Relaxed structures: InAl2NSb2

In InAl2NSb2, every N atom was replaced by P or As. Each began in the structure of InAl2NSb2, and the atoms and the lattice relaxed within its symmetry.

InAl2NSb2 (Cm), relaxed in r2SCAN (VASP):
{"group": "Cm", "cell": {"a": 13.923, "b": 3.138, "c": 6.636, "beta": 105.85}, "sites": [["Al", "2a", 0.338, 0, 0.256], ["Al", "2a", 0.476, 0.5, 0.0404], ["In", "2a", 0.1904, 0.5, 0.774], ["N", "2a", 0.3782, 0.5, 0.1703], ["Sb", "2a", 0.1558, 0, 0.3213], ["Sb", "2a", 0.4616, 0, 0.688]]}

InAl2NSb2 (Cm), relaxed in PBEsol (VASP):
{"group": "Cm", "cell": {"a": 13.696, "b": 3.111, "c": 6.527, "beta": 106.11}, "sites": [["Al", "2a", 0.3345, 0, 0.2559], ["Al", "2a", 0.4749, 0.5, 0.0297], ["In", "2a", 0.2027, 0.5, 0.813], ["N", "2a", 0.3683, 0.5, 0.1452], ["Sb", "2a", 0.1522, 0, 0.334], ["Sb", "2a", 0.4674, 0, 0.6723]]}

InAl2NSb2 (Cm), relaxed in LDA (SIESTA):
{"group": "Cm", "cell": {"a": 13.603, "b": 3.101, "c": 6.473, "beta": 106.39}, "sites": [["Al", "2a", 0.0254, 0, 0.9707], ["Al", "2a", 0.1654, 0.5, 0.7421], ["In", "2a", 0.2968, 0, 0.1894], ["N", "2a", 0.1323, 0, 0.8549], ["Sb", "2a", 0.0324, 0.5, 0.3272], ["Sb", "2a", 0.3476, 0.5, 0.6657]]}

InAl2PSb2 (Cm), relaxed in PBEsol (VASP):
{"group": "Cm", "cell": {"a": 14.154, "b": 4.259, "c": 6.038, "beta": 114.81}, "sites": [["Al", "2a", 0.3362, 0, 0.3029], ["Al", "2a", 0.4849, 0.5, 0.0033], ["In", "2a", 0.1796, 0.5, 0.6972], ["P", "2a", 0.3406, 0.5, 0.1058], ["Sb", "2a", 0.1678, 0, 0.3925], ["Sb", "2a", 0.4909, 0, 0.7484]]}

InAl2PSb2 (Cm), relaxed in LDA (SIESTA):
{"group": "Cm", "cell": {"a": 14.077, "b": 4.24, "c": 6.006, "beta": 114.85}, "sites": [["Al", "2a", 0.3361, 0, 0.3036], ["Al", "2a", 0.4853, 0.5, 0.0028], ["In", "2a", 0.1793, 0.5, 0.6966], ["P", "2a", 0.3407, 0.5, 0.1057], ["Sb", "2a", 0.1678, 0, 0.3927], ["Sb", "2a", 0.4909, 0, 0.7485]]}

InAl2AsSb2 (Cm), relaxed in r2SCAN (VASP):
{"group": "Cm", "cell": {"a": 14.377, "b": 4.327, "c": 6.137, "beta": 114.95}, "sites": [["Al", "2a", 0.0109, 0, 0.9984], ["Al", "2a", 0.1642, 0.5, 0.687], ["As", "2a", 0.1591, 0, 0.8953], ["In", "2a", 0.3246, 0, 0.3123], ["Sb", "2a", 0.0088, 0.5, 0.2498], ["Sb", "2a", 0.3325, 0.5, 0.6072]]}

InAl2AsSb2 (Cm), relaxed in LDA (SIESTA):
{"group": "Cm", "cell": {"a": 14.257, "b": 4.297, "c": 6.082, "beta": 114.99}, "sites": [["Al", "2a", 0.3356, 0, 0.3134], ["Al", "2a", 0.4895, 0.5, 0.001], ["As", "2a", 0.3406, 0.5, 0.1043], ["In", "2a", 0.1752, 0.5, 0.6872], ["Sb", "2a", 0.1674, 0, 0.3939], ["Sb", "2a", 0.4917, 0, 0.7501]]}
